Relaxed structures: Nb6AsP5

Films of Nb6AsP5 with (010) faces were cut to different thicknesses. Each has the bulk's composition, and bare surfaces. Indices refer to the conventional cell of the ordered crystal (Imm2). On the tetragonal axes of the simpler crystal in which P and As aren't told apart, (010) is of the type {100}. The in-plane lattice was held at the bulk's, and all atoms relaxed.

The (010) surface of Nb6AsP5 (Imm2), 5.0 Å film, relaxed in PBEsol (VASP):
12
Lattice="11.3398 0 0 0 3.3442 0 0 0 16.44" pbc="T T F"
Nb 6.011 0 6.585
P 10.248 0 6.558
P 1.773 1.672 6.65
Nb 8.418 1.672 6.597
Nb 2.744 0 8.22
P 7.709 0 8.22
As 4.85 1.672 8.22
Nb 11.223 1.672 8.22
P 1.773 1.672 9.79
Nb 8.418 1.672 9.843
Nb 6.011 0 9.855
P 10.248 0 9.882

The (010) surface of Nb6AsP5 (Imm2), 10.0 Å film, relaxed in PBEsol (VASP):
24
Lattice="11.3398 0 0 0 3.3442 0 0 0 21.4399" pbc="T T F"
P 1.755 1.672 6.533
Nb 6.053 0 6.616
P 10.21 0 6.623
Nb 8.394 1.672 6.706
Nb 2.741 0 8.098
As 4.794 1.672 8.129
Nb 11.283 1.672 8.156
P 7.64 0 8.372
P 1.884 1.672 9.798
Nb 5.704 0 9.941
P 10.434 0 9.898
Nb 8.534 1.672 10.005
Nb 2.864 0 11.435
Nb 0.034 1.672 11.499
P 4.764 1.672 11.542
P 7.554 0 11.642
P 1.971 1.672 13.068
Nb 5.614 0 13.284
As 10.464 0 13.31
Nb 8.411 1.672 13.342
Nb 2.724 0 14.734
Nb 0.383 1.672 14.824
P 4.54 1.672 14.817
P 7.425 0 14.907

The (010) surface of Nb6AsP5 (Imm2), 15.0 Å film, relaxed in PBEsol (VASP):
36
Lattice="11.3398 0 0 0 3.3442 0 0 0 26.4398" pbc="T T F"
Nb 6.055 0 6.574
P 10.224 0 6.615
P 1.774 1.672 6.565
Nb 8.406 1.672 6.689
Nb 2.749 0 8.139
As 4.796 1.672 8.1
Nb 11.293 1.672 8.167
P 7.619 0 8.348
P 1.899 1.672 9.837
Nb 5.677 0 9.914
P 10.432 0 9.89
Nb 8.532 1.672 9.956
Nb 2.829 0 11.526
Nb 0.039 1.672 11.499
P 4.724 1.672 11.546
P 7.545 0 11.576
Nb 5.638 0 13.22
As 10.411 0 13.22
P 1.914 1.672 13.22
Nb 8.45 1.672 13.22
Nb 2.829 0 14.914
P 7.545 0 14.863
Nb 0.039 1.672 14.941
P 4.724 1.672 14.894
Nb 5.677 0 16.525
P 10.432 0 16.549
Nb 8.532 1.672 16.484
P 1.899 1.672 16.602
P 7.619 0 18.091
Nb 2.749 0 18.301
As 4.796 1.672 18.34
Nb 11.293 1.672 18.272
P 10.224 0 19.824
Nb 8.406 1.672 19.751
Nb 6.055 0 19.866
P 1.774 1.672 19.875
